Crystal record: Pb5Si3C4 (Pm)

This crystal was built from Ge5Si3C4 (Pm; itself made from Ge by substitution) by replacing Ge by Pb.

How was it computed?
The geometry is from PBE (GPAW, 550 eV cutoff) under symmetry constraints. Values from the machine-learned potential PET-OMat-S follow a separate relaxation.

Computing times, on virtual CPUs of a shared server
Method | k-points | One run
PBE (GPAW) | 5×9×4 | 3.6 min on 8 CPUs
revTPSS (VASP) | 5×9×4 | not given
PET-OMat-S | n/a | under 1 s on 1 CPU
One run is the wall time to compute the 12-atom cell from scratch, at fixed geometry with those k-points, plus any analysis of its bands, orbitals and charges, which differs between methods.

An atom moved by 1.3 Å as the cell relaxed, so its bonds may not be those that it was built with. The cell's proportions changed by 22% as it relaxed. The density of states is a broadened average over interpolated bands, and can be 20% or more from the value at the Fermi level itself. The formation energy's elemental references include diamond-cubic C.

Where are the atoms?
The crystal is monoclinic (Pm). Its primitive cell in fractional coordinates:
a, b, c = 6.616, 3.849, 10.987 Å; α, β, γ = 90°, 84.1°, 90°
C 0.9705 0 0.1253
C 0.9971 0 0.2392
C 0.801 0.5 0.5636
C 0.5117 0.5 0.2374
Si 0.8928 0 0.9723
Si 0.2629 0 0.5592
Si 0.0667 0.5 0.606
Pb 0.8023 0.5 0.3482
Pb 0.6342 0 0.6575
Pb 0.5671 0.5 0.0259
Pb 0.3386 0 0.3138
Pb 0.1552 0.5 0.8515

What is known of its stability?
At 0 K, PET-OMat-S finds no imaginary vibration in a supercell of 48 atoms. In PBE it is unstable against its elements.

What does the calculation predict?
Property | Method and value
Formation energy (eV/atom) | PBE gives 0.814, PET-OMat-S gives 0.830
Volume per atom (Å³) | PBE gives 23.19, PET-OMat-S gives 23.07
Bulk modulus (GPa) | PET-OMat-S gives 36
Density of states within 0.4 eV of E_F (states/eV per atom) | PBE gives 0.29

It has no band gap in PBE.